Relaxed structures: Hf8C3N4

In Hf8C3N4, one Hf atom in 16 (next to 1 C and 4 N) was replaced by Zr or Sn. All runs used one cell of 30 atoms, in which the atoms and the lattice relaxed.

Hf8C3N4 (C2/m), relaxed in r2SCAN:
{"group": "C2/m", "cell": {"a": 9.124, "b": 9.15, "c": 6.46, "beta": 134.86}, "sites": [["C", "2a", 0, 0, 0], ["C", "4f", 0.25, 0.25, 0.5], ["Hf", "4g", 0, 0.2481, 0], ["Hf", "4h", 0, 0.2552, 0.5], ["Hf", "4i", 0.2453, 0.5, 0.989], ["Hf", "4i", 0.2461, 0.5, 0.5009], ["N", "2b", 0, 0.5, 0], ["N", "2d", 0, 0.5, 0.5], ["N", "4e", 0.25, 0.25, 0]]}

Hf8C3N4 (C2/m), relaxed in PBEsol:
{"group": "C2/m", "cell": {"a": 9.075, "b": 9.095, "c": 6.423, "beta": 134.9}, "sites": [["C", "2a", 0, 0, 0], ["C", "4f", 0.25, 0.25, 0.5], ["Hf", "4g", 0, 0.2486, 0], ["Hf", "4h", 0, 0.2556, 0.5], ["Hf", "4i", 0.2447, 0.5, 0.9881], ["Hf", "4i", 0.2456, 0.5, 0.5005], ["N", "2b", 0, 0.5, 0], ["N", "2d", 0, 0.5, 0.5], ["N", "4e", 0.25, 0.25, 0]]}

Hf8C3N4 (C2/m), relaxed in r2SCAN+D3(BJ):
{"group": "C2/m", "cell": {"a": 9.097, "b": 9.121, "c": 6.44, "beta": 134.86}, "sites": [["C", "2a", 0, 0, 0], ["C", "4f", 0.25, 0.25, 0.5], ["Hf", "4g", 0, 0.2482, 0], ["Hf", "4h", 0, 0.255, 0.5], ["Hf", "4i", 0.2455, 0.5, 0.9894], ["Hf", "4i", 0.2462, 0.5, 0.5008], ["N", "2b", 0, 0.5, 0], ["N", "2d", 0, 0.5, 0.5], ["N", "4e", 0.25, 0.25, 0]]}

Hf8C3N4 (C2/m), relaxed in HSE06:
{"group": "C2/m", "cell": {"a": 9.121, "b": 9.148, "c": 6.46, "beta": 134.87}, "sites": [["C", "2a", 0, 0, 0], ["C", "4f", 0.25, 0.25, 0.5], ["Hf", "4g", 0, 0.2482, 0], ["Hf", "4h", 0, 0.2561, 0.5], ["Hf", "4i", 0.2443, 0.5, 0.9872], ["Hf", "4i", 0.2457, 0.5, 0.5011], ["N", "2b", 0, 0.5, 0], ["N", "2d", 0, 0.5, 0.5], ["N", "4e", 0.25, 0.25, 0]]}

Hf8C3N4 (C2/m), relaxed in HISS:
{"group": "C2/m", "cell": {"a": 9.099, "b": 9.126, "c": 6.445, "beta": 134.86}, "sites": [["C", "2a", 0, 0, 0], ["C", "4f", 0.25, 0.25, 0.5], ["Hf", "4g", 0, 0.2481, 0], ["Hf", "4h", 0, 0.256, 0.5], ["Hf", "4i", 0.2445, 0.5, 0.9874], ["Hf", "4i", 0.246, 0.5, 0.5015], ["N", "2b", 0, 0.5, 0], ["N", "2d", 0, 0.5, 0.5], ["N", "4e", 0.25, 0.25, 0]]}

Zr substituting for Hf (next to 1 C and 4 N) in Hf8C3N4 (C2/m), 1 in 16, relaxed in r2SCAN:
30
Lattice="-0.0048 -4.5812 -4.5779 -0.0048 4.5812 -4.5779 9.14 0 0.0015" pbc="T T T"
Zr 2.273 0 -9.116
Hf 2.277 -2.235 -6.868
Hf 0.035 0 -6.872
Hf 4.519 0 -6.864
Hf 2.277 2.235 -6.868
N 2.276 0 -6.836
Hf -0.004 -2.31 -4.579
N 2.278 -2.262 -4.577
Hf 4.564 -2.275 -4.578
N 6.85 -2.288 -4.578
Hf 2.289 0 -4.618
C 4.567 0 -4.577
N 9.132 0 -4.576
Hf -0.004 2.31 -4.579
N 2.278 2.262 -4.577
Hf 4.564 2.275 -4.578
N 6.85 2.288 -4.578
Hf 6.842 0 -4.53
C -0.003 -2.291 -2.29
C 4.568 -2.291 -2.29
Hf 6.852 -2.243 -2.289
Hf 4.614 0 -2.292
N 6.852 0 -2.29
Hf 9.09 0 -2.284
Hf 6.852 2.243 -2.289
C -0.003 2.291 -2.29
C 4.568 2.291 -2.29
Hf 6.861 0 -0.051
N 4.6 0 -0.001
C 9.121 0 0

Zr substituting for Hf (next to 1 C and 4 N) in Hf8C3N4 (C2/m), 1 in 16, relaxed in PBEsol:
30
Lattice="-0.0036 -4.5529 -4.5497 -0.0036 4.5529 -4.5497 9.0873 0 -0.0008" pbc="T T T"
Zr 2.263 0 -9.053
Hf 2.266 -2.219 -6.826
Hf 0.038 0 -6.828
N 2.265 0 -6.799
Hf 4.493 0 -6.825
Hf 2.266 2.219 -6.826
Hf -0.003 -2.291 -4.551
N 2.266 -2.254 -4.55
Hf 4.538 -2.264 -4.551
N 6.812 -2.275 -4.552
Hf 2.274 0 -4.595
C 4.542 0 -4.55
N 9.081 0 -4.551
Hf -0.003 2.291 -4.551
N 2.266 2.254 -4.55
Hf 4.538 2.264 -4.551
N 6.812 2.275 -4.552
Hf 6.805 0 -4.499
C -0.002 -2.277 -2.276
C 4.542 -2.277 -2.276
Hf 6.813 -2.226 -2.276
Hf 4.589 0 -2.277
N 6.813 0 -2.277
Hf 9.038 0 -2.275
Hf 6.813 2.226 -2.276
C -0.002 2.277 -2.276
C 4.542 2.277 -2.276
Hf 6.82 0 -0.056
N 4.569 0 -0.002
C 9.072 0 -0.002

Zr substituting for Hf (next to 1 C and 4 N) in Hf8C3N4 (C2/m), 1 in 16, relaxed in HSE06:
30
Lattice="-0.0032 -4.5787 -4.5772 -0.0032 4.5787 -4.5772 9.1327 0 -0.0018" pbc="T T T"
Zr 2.273 0 -9.101
Hf 2.278 -2.227 -6.868
Hf 0.042 0 -6.873
Hf 4.513 0 -6.865
Hf 2.278 2.227 -6.868
N 2.277 0 -6.84
Hf -0.002 -2.308 -4.578
N 2.278 -2.266 -4.578
Hf 4.561 -2.274 -4.579
N 6.846 -2.287 -4.58
Hf 2.288 0 -4.627
C 4.565 0 -4.578
N 9.127 0 -4.579
Hf -0.002 2.308 -4.578
N 2.278 2.266 -4.578
Hf 4.561 2.274 -4.579
N 6.846 2.287 -4.58
Hf 6.839 0 -4.523
C -0.002 -2.29 -2.29
C 4.565 -2.29 -2.291
Hf 6.848 -2.234 -2.291
Hf 4.614 0 -2.294
N 6.847 0 -2.292
Hf 9.081 0 -2.286
Hf 6.848 2.234 -2.291
C -0.002 2.29 -2.29
C 4.565 2.29 -2.291
Hf 6.856 0 -0.061
N 4.591 0 -0.003
C 9.118 0 -0.003

Sn substituting for Hf (next to 1 C and 4 N) in Hf8C3N4 (C2/m), 1 in 16, relaxed in r2SCAN (doubtful: the result may have an error that comes from the set-up or the analysis):
30
Lattice="-0.0229 -4.6104 -4.5826 -0.0229 4.6104 -4.5826 9.1717 0 0.0375" pbc="T T T"
C -0.026 0 -9.151
N 4.734 0 -9.03
Hf 2.257 -2.196 -6.884
Hf 0.033 0 -6.872
Hf 2.257 2.196 -6.884
C 4.553 -2.297 -6.826
C 9.13 -2.289 -6.84
N 2.28 0 -6.774
Hf 4.508 0 -6.835
C 4.553 2.297 -6.826
C 9.13 2.289 -6.84
Hf -0.018 -2.305 -4.579
Hf 2.282 0 -4.551
N 9.139 0 -4.553
Hf -0.018 2.305 -4.579
Hf 4.557 -2.287 -4.525
N 6.853 -2.31 -4.541
N 2.259 -2.211 -4.505
C 4.56 0 -4.532
Hf 6.832 0 -4.505
N 2.259 2.211 -4.505
Hf 4.557 2.287 -4.525
N 6.853 2.31 -4.541
N 6.844 0 -2.252
Hf 9.054 0 -2.302
Hf 6.867 -2.253 -2.249
Hf 4.604 0 -2.217
Hf 6.867 2.253 -2.249
Sn 2.169 0 -0.592
Hf 6.916 0 -0.014

Sn substituting for Hf (next to 1 C and 4 N) in Hf8C3N4 (C2/m), 1 in 16, relaxed in PBEsol:
30
Lattice="-0.0169 -4.5765 -4.5558 -0.0169 4.5765 -4.5558 9.1035 0 0.0257" pbc="T T T"
C -0.031 0 -9.096
N 4.648 0 -9.01
C 4.525 -2.286 -6.796
C 9.076 -2.282 -6.806
Hf 2.252 -2.182 -6.837
Hf 0.041 0 -6.833
N 2.269 0 -6.767
Hf 4.484 0 -6.807
Hf 2.252 2.182 -6.837
C 4.525 2.286 -6.796
C 9.076 2.282 -6.806
Hf 4.538 -2.265 -4.512
N 6.809 -2.296 -4.526
Hf 9.081 -2.274 -4.523
N 2.252 -2.224 -4.504
Hf 2.263 0 -4.546
C 4.53 0 -4.521
Hf 6.798 0 -4.482
N 9.081 0 -4.538
N 2.252 2.224 -4.504
Hf 4.538 2.265 -4.512
N 6.809 2.296 -4.526
Hf 9.081 2.274 -4.523
N 6.804 0 -2.25
Hf 9.002 0 -2.28
Hf 6.819 -2.236 -2.246
Hf 4.585 0 -2.225
Hf 6.819 2.236 -2.246
Sn 2.186 0 -0.468
Hf 6.854 0 -0.025

Sn substituting for Hf (next to 1 C and 4 N) in Hf8C3N4 (C2/m), 1 in 16, relaxed in r2SCAN+D3(BJ) (doubtful: the result may have an error that comes from the set-up or the analysis):
30
Lattice="-0.0215 -4.5915 -4.5698 -0.0215 4.5915 -4.5698 9.1363 0 0.0349" pbc="T T T"
C -0.027 0 -9.124
N 4.696 0 -9.014
Hf 2.251 -2.193 -6.863
Hf 0.033 0 -6.854
Hf 2.251 2.193 -6.863
C 4.536 -2.29 -6.81
C 9.099 -2.283 -6.821
N 2.272 0 -6.771
Hf 4.495 0 -6.819
C 4.536 2.29 -6.81
C 9.099 2.283 -6.821
Hf -0.021 -2.291 -4.565
Hf -0.021 2.291 -4.565
Hf 4.543 -2.276 -4.517
N 6.828 -2.302 -4.531
N 2.253 -2.217 -4.502
Hf 2.272 0 -4.543
C 4.543 0 -4.524
Hf 6.81 0 -4.496
N 9.107 0 -4.544
N 2.253 2.217 -4.502
Hf 4.543 2.276 -4.517
N 6.828 2.302 -4.531
Hf 9.029 0 -2.292
Hf 6.841 -2.246 -2.245
Hf 4.585 0 -2.218
N 6.821 0 -2.248
Hf 6.841 2.246 -2.245
Sn 2.173 0 -0.543
Hf 6.886 0 -0.013

Sn substituting for Hf (next to 1 C and 4 N) in Hf8C3N4 (C2/m), 1 in 16, relaxed in HSE06:
30
Lattice="-0.0219 -4.6044 -4.5831 -0.0219 4.6044 -4.5831 9.162 0 0.0356" pbc="T T T"
C -0.023 0 -9.156
N 4.726 0 -9.031
Hf 2.256 -2.197 -6.883
Hf 0.042 0 -6.876
Hf 2.256 2.197 -6.883
C 4.548 -2.296 -6.828
C 9.123 -2.289 -6.842
N 2.282 0 -6.795
Hf 4.501 0 -6.838
C 4.548 2.296 -6.828
C 9.123 2.289 -6.842
Hf -0.018 -2.295 -4.581
Hf 2.276 0 -4.562
N 9.129 0 -4.561
Hf -0.018 2.295 -4.581
Hf 4.554 -2.283 -4.528
N 6.846 -2.307 -4.544
N 2.257 -2.222 -4.519
C 4.554 0 -4.538
Hf 6.826 0 -4.498
N 2.257 2.222 -4.519
Hf 4.554 2.283 -4.528
N 6.846 2.307 -4.544
Hf 6.861 -2.241 -2.252
N 6.839 0 -2.253
Hf 9.05 0 -2.3
Hf 6.861 2.241 -2.252
Hf 4.597 0 -2.22
Sn 2.172 0 -0.525
Hf 6.907 0 -0.021

Sn substituting for Hf (next to 1 C and 4 N) in Hf8C3N4 (C2/m), 1 in 16, relaxed in HISS (doubtful: the result may have an error that comes from the set-up or the analysis):
30
Lattice="-0.0242 -4.6032 -4.5698 -0.0242 4.6032 -4.5698 9.1475 0 0.0401" pbc="T T T"
C -0.01 0 -9.131
N 4.751 0 -8.988
Hf 2.246 -2.19 -6.864
Hf 0.036 0 -6.853
Hf 2.246 2.19 -6.864
C 4.541 -2.288 -6.805
C 9.099 -2.279 -6.821
Hf 4.487 0 -6.813
C 4.541 2.288 -6.805
C 9.099 2.279 -6.821
N 2.273 0 -6.743
Hf -0.011 -2.311 -4.568
Hf -0.011 2.311 -4.568
Hf 4.536 -2.292 -4.509
N 6.833 -2.302 -4.526
N 2.249 -2.19 -4.483
Hf 2.277 0 -4.534
C 4.547 0 -4.515
Hf 6.805 0 -4.482
N 9.106 0 -4.541
N 2.249 2.19 -4.483
Hf 4.536 2.292 -4.509
N 6.833 2.302 -4.526
Hf 9.026 0 -2.301
Hf 6.849 -2.239 -2.242
Hf 4.583 0 -2.198
N 6.822 0 -2.244
Hf 6.849 2.239 -2.242
Sn 2.148 0 -0.636
Hf 6.906 0 -0.023
